Relaxed structures: TiCoCu

In TiCoCu, one Cu atom in 8 was replaced by Zn, Pd or Pt. All runs used one cell of 24 atoms, in which the atoms and the lattice relaxed.

Zn substituting for Cu in TiCoCu (P4/nmm), 1 in 8, spin-polarized, relaxed in PBEsol:
{"group": "I4mm", "cell": {"a": 6.135, "c": 15.867}, "sites": [["Co", "2a", 0, 0, 0.4489], ["Co", "2a", 0, 0, 0.9549], ["Co", "4b", 0, 0.5, 0.4533], ["Co", "8c", 0.2466, 0.2466, 0.5472], ["Cu", "2a", 0, 0, 0.789], ["Cu", "4b", 0, 0.5, 0.2894], ["Cu", "8c", 0.2493, 0.2493, 0.7109], ["Ti", "2a", 0, 0, 0.1121], ["Ti", "2a", 0, 0, 0.616], ["Ti", "4b", 0, 0.5, 0.1154], ["Ti", "8c", 0.2475, 0.2475, 0.8858], ["Zn", "2a", 0, 0, 0.2869]]}

Pd substituting for Cu in TiCoCu (P4/nmm), 1 in 8, spin-polarized, relaxed in PBEsol:
{"group": "I4mm", "cell": {"a": 6.105, "c": 16.142}, "sites": [["Co", "2a", 0, 0, 0.4637], ["Co", "2a", 0, 0, 0.9539], ["Co", "4b", 0, 0.5, 0.4535], ["Co", "8c", 0.2322, 0.2322, 0.0454], ["Cu", "2a", 0, 0, 0.7927], ["Cu", "4b", 0, 0.5, 0.2881], ["Cu", "8c", 0.2359, 0.2359, 0.709], ["Pd", "2a", 0, 0, 0.2895], ["Ti", "2a", 0, 0, 0.1276], ["Ti", "2a", 0, 0, 0.6097], ["Ti", "4b", 0, 0.5, 0.1165], ["Ti", "8c", 0.249, 0.249, 0.3823]]}

Pt substituting for Cu in TiCoCu (P4/nmm), 1 in 8, spin-polarized, relaxed in PBEsol:
{"group": "I4mm", "cell": {"a": 6.107, "c": 16.165}, "sites": [["Co", "2a", 0, 0, 0.4655], ["Co", "2a", 0, 0, 0.9545], ["Co", "4b", 0, 0.5, 0.4537], ["Co", "8c", 0.2306, 0.2306, 0.0452], ["Cu", "2a", 0, 0, 0.793], ["Cu", "4b", 0, 0.5, 0.2878], ["Cu", "8c", 0.2352, 0.2352, 0.7086], ["Pt", "2a", 0, 0, 0.2913], ["Ti", "2a", 0, 0, 0.1288], ["Ti", "2a", 0, 0, 0.6094], ["Ti", "4b", 0, 0.5, 0.1158], ["Ti", "8c", 0.2488, 0.2488, 0.3819]]}
